Relaxed structures: Hf4TiS4Se6

One point defect at a time was put into Hf4TiS4Se6: Hf vacancy (site 1 of 4); Hf vacancy (site 3 of 4); Hf vacancy (site 4 of 4). The perfect cell has 45 atoms. Its lattice was held, and the atoms relaxed.

A neutral Hf vacancy (site 1 of 4) in Hf4TiS4Se6 (P3m1), 45-atom cell, relaxed in r2SCAN+D3(BJ):
{"group": "P31m", "cell": {"a": 6.346, "c": 30.214}, "sites": [["Hf", "1a", 0, 0, 0.2136], ["Hf", "1a", 0, 0, 0.4024], ["Hf", "1a", 0, 0, 0.5995], ["Hf", "2b", "1/3", "2/3", 0.2127], ["Hf", "2b", "1/3", "2/3", 0.4024], ["Hf", "2b", "1/3", "2/3", 0.5995], ["Hf", "2b", "1/3", "2/3", 0.977], ["S", "3c", 0, 0.3333, 0.3556], ["S", "3c", 0, 0.3336, 0.9386], ["S", "3c", 0, 0.6655, 0.2593], ["S", "3c", 0, 0.6667, 0.4495], ["Se", "3c", 0, 0.3315, 0.1598], ["Se", "3c", 0, 0.3331, 0.7487], ["Se", "3c", 0, 0.3333, 0.547], ["Se", "3c", 0, 0.5295, 0.0482], ["Se", "3c", 0, 0.6663, 0.8454], ["Se", "3c", 0, 0.6667, 0.6522], ["Ti", "1a", 0, 0, 0.7976], ["Ti", "2b", "1/3", "2/3", 0.7975]]}

A neutral Hf vacancy (site 1 of 4) in Hf4TiS4Se6 (P3m1), 45-atom cell, relaxed in rVV10:
{"group": "P31m", "cell": {"a": 6.415, "c": 30.206}, "sites": [["Hf", "1a", 0, 0, 0.2141], ["Hf", "1a", 0, 0, 0.4019], ["Hf", "1a", 0, 0, 0.5988], ["Hf", "2b", "1/3", "2/3", 0.2129], ["Hf", "2b", "1/3", "2/3", 0.4019], ["Hf", "2b", "1/3", "2/3", 0.5988], ["Hf", "2b", "1/3", "2/3", 0.9776], ["S", "3c", 0, 0.3315, 0.9391], ["S", "3c", 0, 0.3333, 0.3546], ["S", "3c", 0, 0.6652, 0.2601], ["S", "3c", 0, 0.6667, 0.4496], ["Se", "3c", 0, 0.3312, 0.1589], ["Se", "3c", 0, 0.3331, 0.7479], ["Se", "3c", 0, 0.3333, 0.5452], ["Se", "3c", 0, 0.5296, 0.05], ["Se", "3c", 0, 0.6662, 0.8465], ["Se", "3c", 0, 0.6667, 0.6526], ["Ti", "1a", 0, 0, 0.7979], ["Ti", "2b", "1/3", "2/3", 0.7977]]}

A neutral Hf vacancy (site 3 of 4) in Hf4TiS4Se6 (P3m1), 45-atom cell, relaxed in r2SCAN+D3(BJ):
44
Lattice="0 6.346 0 5.4958 -3.173 0 0 0 -30.2137" pbc="T T T"
Hf 3.578 -0.043 -30.082
Hf 1.746 3.131 -30.082
Hf 5.41 3.131 -30.082
S 5.411 -1.1 -28.685
S 3.579 2.074 -28.685
S 1.747 5.247 -28.685
Se 3.746 -2.068 -25.671
Se 1.914 1.105 -25.671
Se 0.082 4.278 -25.671
Ti 0.086 0.048 -24.204
Ti 3.75 0.048 -24.203
Ti 1.918 3.221 -24.203
Se 1.92 -1.007 -22.736
Se 0.088 2.166 -22.736
Se 3.752 2.166 -22.736
Se 3.907 -1.989 -19.7
Se 2.076 1.182 -19.699
Se 0.243 4.356 -19.699
Hf 0.248 0.128 -18.107
Hf 3.909 0.126 -18.105
Hf 2.076 3.299 -18.107
Se 2.078 -0.937 -16.506
Se 0.242 2.245 -16.508
Se 3.919 2.248 -16.522
S 2.35 1.245 -13.749
S 4.085 -1.997 -13.043
S 0.279 4.755 -12.811
Hf 1.871 2.942 -12.108
Hf 3.59 0.246 -11.969
S 5.179 -1.57 -11.27
S 1.371 5.184 -11.038
S 3.107 1.939 -10.327
S 1.567 0.927 -7.579
S 5.241 0.928 -7.594
S 3.405 4.113 -7.594
Hf 3.406 -0.126 -6.188
Hf 1.573 3.049 -6.192
Hf 5.235 3.046 -6.196
Se 5.241 -1.182 -4.577
Se 3.409 1.993 -4.578
Se 1.575 5.163 -4.577
Se 1.743 1.013 -1.483
Se 5.406 1.013 -1.483
Se 3.575 4.186 -1.483

A neutral Hf vacancy (site 3 of 4) in Hf4TiS4Se6 (P3m1), 45-atom cell, relaxed in rVV10:
44
Lattice="0 6.4154 0 5.5559 -3.2077 0 0 0 -30.2058" pbc="T T T"
Hf 3.632 -0.04 -30.088
Hf 1.78 3.167 -30.088
Hf 5.484 3.167 -30.088
S 5.484 -1.109 -28.676
S 3.632 2.098 -28.676
S 1.78 5.306 -28.676
Se 3.784 -2.096 -25.692
Se 1.932 1.112 -25.692
Se 0.08 4.319 -25.692
Ti 0.083 0.046 -24.194
Ti 3.787 0.045 -24.193
Ti 1.935 3.253 -24.193
Se 1.938 -1.023 -22.692
Se 0.086 2.184 -22.692
Se 3.79 2.185 -22.692
Se 3.926 -2.014 -19.696
Se 2.075 1.194 -19.695
Se 0.223 4.401 -19.696
Hf 0.228 0.127 -18.07
Hf 3.927 0.124 -18.07
Hf 2.075 3.332 -18.07
Se 3.941 2.271 -16.452
Se 2.077 -0.951 -16.437
Se 0.219 2.268 -16.439
S 2.289 1.311 -13.752
S 4.165 -2.06 -12.977
S 0.267 4.746 -12.906
Hf 3.569 0.226 -12.004
Hf 1.909 2.998 -12.045
S 5.213 -1.523 -11.153
S 1.312 5.287 -11.082
S 3.195 1.917 -10.301
S 1.612 0.939 -7.62
S 5.329 0.94 -7.639
S 3.471 4.16 -7.637
Hf 3.474 -0.125 -6.218
Hf 1.62 3.085 -6.219
Hf 5.321 3.081 -6.227
Se 5.327 -1.193 -4.571
Se 3.477 2.017 -4.572
Se 1.622 5.223 -4.571
Se 1.775 1.027 -1.532
Se 5.479 1.027 -1.532
Se 3.627 4.234 -1.532

A neutral Hf vacancy (site 4 of 4) in Hf4TiS4Se6 (P3m1), 45-atom cell, relaxed in r2SCAN+D3(BJ):
{"group": "P31m", "cell": {"a": 6.346, "c": 30.214}, "sites": [["Hf", "1a", 0, 0, 0.4031], ["Hf", "1a", 0, 0, 0.5992], ["Hf", "1a", 0, 0, 0.9871], ["Hf", "2b", "1/3", "2/3", 0.2232], ["Hf", "2b", "1/3", "2/3", 0.4033], ["Hf", "2b", "1/3", "2/3", 0.5992], ["Hf", "2b", "1/3", "2/3", 0.988], ["S", "3c", 0, 0.3337, 0.357], ["S", "3c", 0, 0.3345, 0.9412], ["S", "3c", 0, 0.6669, 0.4507], ["S", "3c", 0, 0.6676, 0.2609], ["Se", "3c", 0, "1/3", 0.7487], ["Se", "3c", 0, 0.3333, 0.5469], ["Se", "3c", 0, 0.4689, 0.1513], ["Se", "3c", 0, 0.6667, 0.8455], ["Se", "3c", 0, 0.6667, 0.6521], ["Se", "3c", 0, 0.6684, 0.0407], ["Ti", "1a", 0, 0, 0.7972], ["Ti", "2b", "1/3", "2/3", 0.7972]]}

A neutral Hf vacancy (site 4 of 4) in Hf4TiS4Se6 (P3m1), 45-atom cell, relaxed in rVV10:
{"group": "P31m", "cell": {"a": 6.415, "c": 30.206}, "sites": [["Hf", "1a", 0, 0, 0.4025], ["Hf", "1a", 0, 0, 0.5987], ["Hf", "1a", 0, 0, 0.9875], ["Hf", "2b", "1/3", "2/3", 0.2235], ["Hf", "2b", "1/3", "2/3", 0.4028], ["Hf", "2b", "1/3", "2/3", 0.5987], ["Hf", "2b", "1/3", "2/3", 0.9886], ["S", "3c", 0, 0.3338, 0.3559], ["S", "3c", 0, 0.3347, 0.9412], ["S", "3c", 0, 0.667, 0.4509], ["S", "3c", 0, 0.6693, 0.2613], ["Se", "3c", 0, 0.3333, 0.748], ["Se", "3c", 0, 0.3333, 0.5453], ["Se", "3c", 0, 0.4685, 0.1503], ["Se", "3c", 0, 0.6666, 0.8468], ["Se", "3c", 0, 0.6667, 0.6527], ["Se", "3c", 0, 0.6686, 0.0424], ["Ti", "1a", 0, 0, 0.7976], ["Ti", "2b", "1/3", "2/3", 0.7976]]}
